Crystal record: W2IrNi (Pmmm)

This crystal was modelled from W2CoNi (Pmmm; itself made from NiFe by substitution) by replacing Co by Ir.

Structure relaxed by PBE in the program VASP. Relaxed separately: the machine-learned potential PET-OMat-S.

Computing times, on virtual CPUs of a shared server
Method | k-points | One run
PBE (VASP) | 15×11×8 | 1.7 min on 1 CPU
revTPSS (VASP) | 15×11×8 | 3.7 min on 2 CPUs
PET-OMat-S | n/a | under 1 s on 1 CPU
One run is the wall time to compute the 4-atom cell from scratch, at fixed geometry with those k-points, plus any analysis of its bands, orbitals and charges, which differs between methods.

The properties listed below are for a state with no moment on Ni. The plasma energy is the unscreened one, from the bands' slopes on the Fermi surface, which was sampled on a fine grid of its own, and not on the k-mesh. It is not the plasmon's energy, which is shifted by transitions between bands. Among metals that have been measured, Drude fits to optical data mostly come within 10% of such values for simple and noble metals. They are up to about 40% lower for transition metals and their compounds, and lower still for strongly correlated ones. The mean over directions is a root mean square. Spin-orbit coupling can matter with Ir and W: in tests on metals with 5d elements, it lowered the plasma energy by 5% typically and 17% at most. The product ρλ of resistivity and mean free path follows from the Fermi surface alone, which was sampled on a fine grid of its own, and not on the k-mesh. It assumes one mean free path λ for all electrons, and gives neither ρ nor λ by itself. The smaller it is, the less resistivity a thin film's or wire's surfaces add. As a guide to real films it is rough: among metals that have been measured, fits to resistivity against thickness match it for some, and are larger for most, at times tenfold. The mean over directions is a harmonic one. Spin-orbit coupling can matter with Ir and W: in tests on W and Pt, it raised ρλ by 10 to 25%.

Formation energy (eV/atom): PBE gives −0.113, PET-OMat-S gives −0.111
Volume per atom (Å³): PBE gives 14.39, PET-OMat-S gives 14.37
Drude plasma energy (mean over directions), in eV: PBE gives 5.41
Resistivity times mean free path, ρλ (mean over directions), in 10⁻¹⁶ Ω m²: PBE gives 9.47

It has no band gap in PBE, and the states at the Fermi level are mainly W d and Ni d.

At 0 K, PBE finds no imaginary vibration at the zone centre.

The crystal is orthorhombic, Pmmm (No. 47), with a = 2.736 Å, b = 3.904 Å, c = 5.387 Å. Its sites are Ir 1h (1/2, 1/2, 1/2); Ni 1f (1/2, 1/2, 0); W 2q (0, 0, 0.245).